Relaxed structures: FePtPdCu

One point defect at a time was put into FePtPdCu: Cu-on-Fe antisite; Pd vacancy; Pd-on-Pt antisite. The perfect cell has 32 atoms. Its lattice was held, and the atoms relaxed.

FePtPdCu (I-4m2), spin-polarized, relaxed in r2SCAN:
{"group": "I-4m2", "cell": {"a": 3.952, "c": 6.958}, "sites": [["Cu", "2b", 0, 0, 0.5], ["Fe", "2a", 0, 0, 0], ["Pd", "2c", 0, 0.5, 0.25], ["Pt", "2d", 0, 0.5, 0.75]]}

FePtPdCu (I-4m2), spin-polarized, relaxed in r2SCAN+rVV10:
{"group": "I-4m2", "cell": {"a": 3.936, "c": 6.931}, "sites": [["Cu", "2b", 0, 0, 0.5], ["Fe", "2a", 0, 0, 0], ["Pd", "2c", 0, 0.5, 0.25], ["Pt", "2d", 0, 0.5, 0.75]]}

A neutral Cu-on-Fe antisite in FePtPdCu (I-4m2), 32-atom cell, spin-polarized, relaxed in r2SCAN:
{"group": "I-4m2", "cell": {"a": 7.904, "c": 13.915}, "sites": [["Cu", "2a", 0, 0, 0], ["Cu", "2c", 0, 0.5, 0.25], ["Cu", "2d", 0, 0.5, 0.75], ["Cu", "4e", 0, 0, 0.2502], ["Cu", "8g", 0.2484, 0.2484, 0], ["Fe", "2b", 0, 0, 0.5], ["Fe", "4f", 0, 0.5, 0.0002], ["Fe", "8h", 0.2497, 0.2503, 0.75], ["Pd", "8i", 0, 0.249, 0.1256], ["Pd", "8i", 0, 0.2496, 0.6245], ["Pt", "8i", 0, 0.2498, 0.874], ["Pt", "8i", 0, 0.2498, 0.3752]]}

A neutral Cu-on-Fe antisite in FePtPdCu (I-4m2), 32-atom cell, spin-polarized, relaxed in PBEsol:
{"group": "I-4m2", "cell": {"a": 7.776, "c": 14.043}, "sites": [["Cu", "2a", 0, 0, 0], ["Cu", "2c", 0, 0.5, 0.25], ["Cu", "2d", 0, 0.5, 0.75], ["Cu", "4e", 0, 0, 0.2499], ["Cu", "8g", 0.2496, 0.2496, 0], ["Fe", "2b", 0, 0, 0.5], ["Fe", "4f", 0, 0.5, 0.0002], ["Fe", "8h", 0.2498, 0.2502, 0.75], ["Pd", "8i", 0, 0.2492, 0.1254], ["Pd", "8i", 0, 0.2495, 0.6247], ["Pt", "8i", 0, 0.2498, 0.3751], ["Pt", "8i", 0, 0.2502, 0.8742]]}

A neutral Cu-on-Fe antisite in FePtPdCu (I-4m2), 32-atom cell, spin-polarized, relaxed in r2SCAN+rVV10:
{"group": "I-4m2", "cell": {"a": 7.872, "c": 13.862}, "sites": [["Cu", "2a", 0, 0, 0], ["Cu", "2c", 0, 0.5, 0.25], ["Cu", "2d", 0, 0.5, 0.75], ["Cu", "4e", 0, 0, 0.2501], ["Cu", "8g", 0.2486, 0.2486, 0], ["Fe", "2b", 0, 0, 0.5], ["Fe", "4f", 0, 0.5, 0.0002], ["Fe", "8h", 0.2497, 0.2503, 0.75], ["Pd", "8i", 0, 0.249, 0.1255], ["Pd", "8i", 0, 0.2496, 0.6246], ["Pt", "8i", 0, 0.2497, 0.8741], ["Pt", "8i", 0, 0.2498, 0.3752]]}

A neutral Pd vacancy in FePtPdCu (I-4m2), 32-atom cell, spin-polarized, relaxed in r2SCAN:
{"group": "I-4m2", "cell": {"a": 7.904, "c": 13.915}, "sites": [["Cu", "8i", 0, 0.2432, 0.1219], ["Cu", "8i", 0, 0.2506, 0.625], ["Fe", "8i", 0, 0.2454, 0.8782], ["Fe", "8i", 0, 0.2511, 0.3746], ["Pd", "2b", 0, 0, 0.5], ["Pd", "4f", 0, 0.5, 0.0008], ["Pd", "8h", 0.25, 0.25, 0.75], ["Pt", "2c", 0, 0.5, 0.25], ["Pt", "2d", 0, 0.5, 0.75], ["Pt", "4e", 0, 0, 0.2488], ["Pt", "8g", 0.2482, 0.2482, 0]]}

A neutral Pd vacancy in FePtPdCu (I-4m2), 32-atom cell, spin-polarized, relaxed in PBEsol:
{"group": "I-4m2", "cell": {"a": 7.776, "c": 14.043}, "sites": [["Cu", "8i", 0, 0.2425, 0.1222], ["Cu", "8i", 0, 0.2508, 0.6249], ["Fe", "8i", 0, 0.2458, 0.8778], ["Fe", "8i", 0, 0.2511, 0.3748], ["Pd", "2b", 0, 0, 0.5], ["Pd", "4f", 0, 0.5, 0.0011], ["Pd", "8h", 0.2499, 0.2501, 0.25], ["Pt", "2c", 0, 0.5, 0.25], ["Pt", "2d", 0, 0.5, 0.75], ["Pt", "4e", 0, 0, 0.2493], ["Pt", "8g", 0.2475, 0.2475, 0]]}

A neutral Pd vacancy in FePtPdCu (I-4m2), 32-atom cell, spin-polarized, relaxed in r2SCAN+rVV10:
{"group": "I-4m2", "cell": {"a": 7.872, "c": 13.862}, "sites": [["Cu", "8i", 0, 0.243, 0.1219], ["Cu", "8i", 0, 0.2507, 0.625], ["Fe", "8i", 0, 0.245, 0.8782], ["Fe", "8i", 0, 0.2511, 0.3746], ["Pd", "2b", 0, 0, 0.5], ["Pd", "4f", 0, 0.5, 0.0008], ["Pd", "8h", 0.25, 0.25, 0.75], ["Pt", "2c", 0, 0.5, 0.25], ["Pt", "2d", 0, 0.5, 0.75], ["Pt", "4e", 0, 0, 0.2491], ["Pt", "8g", 0.2482, 0.2482, 0]]}

A neutral Pd-on-Pt antisite in FePtPdCu (I-4m2), 32-atom cell, spin-polarized, relaxed in r2SCAN:
{"group": "I-4m2", "cell": {"a": 7.904, "c": 13.915}, "sites": [["Cu", "8i", 0, 0.2501, 0.6251], ["Cu", "8i", 0, 0.2503, 0.125], ["Fe", "8i", 0, 0.2487, 0.8753], ["Fe", "8i", 0, 0.2499, 0.3749], ["Pd", "2a", 0, 0, 0], ["Pd", "2b", 0, 0, 0.5], ["Pd", "2d", 0, 0.5, 0.75], ["Pd", "4f", 0, 0.5, 0.5009], ["Pd", "8h", 0.2494, 0.2506, 0.75], ["Pt", "2c", 0, 0.5, 0.25], ["Pt", "4e", 0, 0, 0.2503], ["Pt", "8g", 0.2499, 0.2499, 0.5]]}

A neutral Pd-on-Pt antisite in FePtPdCu (I-4m2), 32-atom cell, spin-polarized, relaxed in PBEsol:
{"group": "I-4m2", "cell": {"a": 7.776, "c": 14.043}, "sites": [["Cu", "8i", 0, 0.2502, 0.125], ["Cu", "8i", 0, 0.2502, 0.6251], ["Fe", "8i", 0, 0.2489, 0.8752], ["Fe", "8i", 0, 0.2499, 0.3749], ["Pd", "2a", 0, 0, 0], ["Pd", "2b", 0, 0, 0.5], ["Pd", "2d", 0, 0.5, 0.75], ["Pd", "4f", 0, 0.5, 0.5007], ["Pd", "8h", 0.2495, 0.2505, 0.75], ["Pt", "2c", 0, 0.5, 0.25], ["Pt", "4e", 0, 0, 0.2503], ["Pt", "8g", 0.2499, 0.2499, 0.5]]}

A neutral Pd-on-Pt antisite in FePtPdCu (I-4m2), 32-atom cell, spin-polarized, relaxed in r2SCAN+rVV10:
{"group": "I-4m2", "cell": {"a": 7.872, "c": 13.862}, "sites": [["Cu", "8i", 0, 0.2502, 0.6251], ["Cu", "8i", 0, 0.2502, 0.125], ["Fe", "8i", 0, 0.2489, 0.8752], ["Fe", "8i", 0, 0.2499, 0.3749], ["Pd", "2a", 0, 0, 0], ["Pd", "2b", 0, 0, 0.5], ["Pd", "2d", 0, 0.5, 0.75], ["Pd", "4f", 0, 0.5, 0.5008], ["Pd", "8h", 0.2494, 0.2506, 0.75], ["Pt", "2c", 0, 0.5, 0.25], ["Pt", "4e", 0, 0, 0.2503], ["Pt", "8g", 0.2499, 0.2499, 0.5]]}
